Cu8In3Sn (R3m)

The starting structure is a calculated one from the Alexandria database (agm005983200).

Method
Structure relaxed by r2SCAN in our DFT code. Relaxed separately: the hybrid HSE06 (our DFT code), PBEsol (our DFT code) and the machine-learned potential PET-MAD-S 1.6.

Computing times, on virtual CPUs of a shared AMD EPYC server
Method | k-points | One run
r2SCAN (our DFT code) | 7×7×7 | 2.2 min on 1 CPU
r2SCAN (GPAW) | 7×7×7 | not given
PBEsol (our DFT code) | 7×7×7 | 84 s on 1 CPU
r2SCAN+SOC (our DFT code) | 7×7×7 | 2.8 min on 2 CPUs
HSE03 (our DFT code) | 7×7×7 | 62 s on 16 CPUs
HSE06 (our DFT code) | 7×7×7 | 64 s on 16 CPUs
PET-MAD-S 1.6 | n/a | under 1 s on 1 CPU
One run is the wall time to compute the 12-atom cell from scratch, at fixed geometry with those k-points, plus any analysis of its bands, orbitals and charges, which differs between methods.

HSE06 tends to make a metal's bands too wide and its moments too large, so a GGA is often nearer to measurement. The density of states is a broadened average over interpolated bands, and can be 20% or more from the value at the Fermi level itself.

Properties
Formation energy (eV/atom): r2SCAN gives −0.004, HSE06 gives −0.047, PBEsol gives −0.019, PET-MAD-S 1.6 gives 0.022
Volume per atom (Å³): r2SCAN gives 14.75, HSE06 gives 15.23, PBEsol gives 14.57, PET-MAD-S 1.6 gives 14.77
Bulk modulus (GPa): PBEsol gives 118, PET-MAD-S 1.6 gives 98
Density of states within 0.4 eV of E_F (states/eV per atom): r2SCAN gives 0.22, HSE06 gives 0.19, PBEsol gives 0.25
Highest phonon at Γ (cm⁻¹): PBEsol gives 296, PET-MAD-S 1.6 gives 282

It has no band gap in r2SCAN. It has none in HSE03 or HSE06 either.

Stability
At 0 K, PBEsol finds no imaginary vibration at the zone centre.

Structure
The crystal is trigonal (R3m). Its primitive cell in POSCAR format:
Cu8In3Sn
1.0
2.5077 4.3435 0
-2.5077 4.3435 0
0 -2.8957 8.1243
Cu In Sn
8 3 1
Direct
0 0 0
0.5 0.5 0.5001
0.7502 0.2499 0.7503
0.2499 0.7502 0.7503
0.7502 0.7502 0.7503
0.2501 0.7499 0.2501
0.7499 0.2501 0.2501
0.2501 0.2501 0.2501
0.8141 0.8141 0.4424
0.3114 0.3114 0.9341
0.1868 0.1868 0.5605
0.6879 0.6879 0.0637